Crystal record: Ge3Se2Te (Immm)

This crystal was modelled from Pb3Se2Te (Immm; itself made from PbSe by substitution) by replacing Pb by Ge.

The geometry is from PBEsol (VASP, 500 eV cutoff) under symmetry constraints. Values from the machine-learned potential PET-OMAD-S follow a separate relaxation.

Computing times, on virtual CPUs of a shared Intel Xeon server
Method | k-points | One run
PBEsol (VASP) | 9×9×9 | 4 min on 1 CPU
LAK (VASP) | 9×9×9 | 6.1 min on 1 CPU
PET-OMAD-S | n/a | under 1 s on 1 CPU
One run is the wall time to compute the 6-atom cell from scratch, at fixed geometry with those k-points, plus any analysis of its bands, orbitals and charges, which differs between methods.

A machine-learned potential finds that this structure, once disturbed, distorts and gains at least 30 meV per atom.

Property | PBEsol | PET-OMAD-S
Formation energy (eV/atom) | −0.170 | −0.175
Volume per atom (Å³) | 22.92 | 22.92

It has no band gap in PBEsol.

At 0 K, PET-OMAD-S finds it unstable, with imaginary vibration at the zone centre (down to 90i cm⁻¹).

The crystal is orthorhombic (Immm). Its primitive cell in POSCAR format:
Ge3Se2Te
1.0
4.0151 0 0
0 5.6968 0
2.0075 2.8484 6.0128
Se Te Ge
2 1 3
Direct
0.8372 0.3372 0.3257
0.1628 0.6628 0.6743
0.5 0 0
0.8236 0.8236 0.3528
0.1764 0.1764 0.6472
0.5 0.5 0

Ge has 4 Se at 2.79 to 2.85 and 2 Te at 2.85 to 2.92 Å.